Relaxed structures: HfTi5Si6

Hydrostatic pressure was applied to HfTi5Si6. The atoms and the lattice relaxed at each pressure.

HfTi5Si6 (Pmmm), unstable to distortion according to a learned potential, relaxed in PBEsol (GPAW):
{"group": "Pmmm", "cell": {"a": 3.661, "b": 4.215, "c": 11.411}, "sites": [["Hf", "1b", 0.5, 0, 0], ["Si", "1c", 0, 0, 0.5], ["Si", "1h", 0.5, 0.5, 0.5], ["Si", "2q", 0, 0, 0.1739], ["Si", "2t", 0.5, 0.5, 0.1719], ["Ti", "1e", 0, 0.5, 0], ["Ti", "2r", 0, 0.5, 0.3373], ["Ti", "2s", 0.5, 0, 0.3351]]}

HfTi5Si6 (Pmmm), at 5 GPa, relaxed in r2SCAN (VASP):
{"group": "Pmmm", "cell": {"a": 3.653, "b": 4.147, "c": 11.391}, "sites": [["Hf", "1b", 0.5, 0, 0], ["Si", "1c", 0, 0, 0.5], ["Si", "1h", 0.5, 0.5, 0.5], ["Si", "2q", 0, 0, 0.1732], ["Si", "2t", 0.5, 0.5, 0.1716], ["Ti", "1e", 0, 0.5, 0], ["Ti", "2r", 0, 0.5, 0.3371], ["Ti", "2s", 0.5, 0, 0.3348]]}

HfTi5Si6 (Pmmm), at 5 GPa, relaxed in PBEsol (GPAW):
{"group": "Pmmm", "cell": {"a": 3.635, "b": 4.122, "c": 11.349}, "sites": [["Hf", "1b", 0.5, 0, 0], ["Si", "1c", 0, 0, 0.5], ["Si", "1h", 0.5, 0.5, 0.5], ["Si", "2q", 0, 0, 0.1738], ["Si", "2t", 0.5, 0.5, 0.1721], ["Ti", "1e", 0, 0.5, 0], ["Ti", "2r", 0, 0.5, 0.3374], ["Ti", "2s", 0.5, 0, 0.3351]]}

HfTi5Si6 (Pmmm), at 10 GPa, relaxed in r2SCAN (VASP):
{"group": "Pmmm", "cell": {"a": 3.628, "b": 4.075, "c": 11.324}, "sites": [["Hf", "1b", 0.5, 0, 0], ["Si", "1c", 0, 0, 0.5], ["Si", "1h", 0.5, 0.5, 0.5], ["Si", "2q", 0, 0, 0.1732], ["Si", "2t", 0.5, 0.5, 0.1717], ["Ti", "1e", 0, 0.5, 0], ["Ti", "2r", 0, 0.5, 0.3372], ["Ti", "2s", 0.5, 0, 0.3348]]}

HfTi5Si6 (Pmmm), at 10 GPa, relaxed in PBEsol (GPAW):
{"group": "Pmmm", "cell": {"a": 3.608, "b": 4.053, "c": 11.289}, "sites": [["Hf", "1b", 0.5, 0, 0], ["Si", "1c", 0, 0, 0.5], ["Si", "1h", 0.5, 0.5, 0.5], ["Si", "2q", 0, 0, 0.1737], ["Si", "2t", 0.5, 0.5, 0.1722], ["Ti", "1e", 0, 0.5, 0], ["Ti", "2r", 0, 0.5, 0.3375], ["Ti", "2s", 0.5, 0, 0.3351]]}

HfTi5Si6 (Pmmm), at 20 GPa, relaxed in r2SCAN (VASP):
{"group": "Pmmm", "cell": {"a": 3.584, "b": 3.949, "c": 11.222}, "sites": [["Hf", "1b", 0.5, 0, 0], ["Si", "1c", 0, 0, 0.5], ["Si", "1h", 0.5, 0.5, 0.5], ["Si", "2q", 0, 0, 0.1732], ["Si", "2t", 0.5, 0.5, 0.172], ["Ti", "1e", 0, 0.5, 0], ["Ti", "2r", 0, 0.5, 0.3374], ["Ti", "2s", 0.5, 0, 0.3349]]}

HfTi5Si6 (Pmmm), at 20 GPa, relaxed in PBEsol (GPAW):
{"group": "Pmmm", "cell": {"a": 3.558, "b": 3.945, "c": 11.181}, "sites": [["Hf", "1b", 0.5, 0, 0], ["Si", "1c", 0, 0, 0.5], ["Si", "1h", 0.5, 0.5, 0.5], ["Si", "2q", 0, 0, 0.1737], ["Si", "2t", 0.5, 0.5, 0.1724], ["Ti", "1e", 0, 0.5, 0], ["Ti", "2r", 0, 0.5, 0.3376], ["Ti", "2s", 0.5, 0, 0.3352]]}
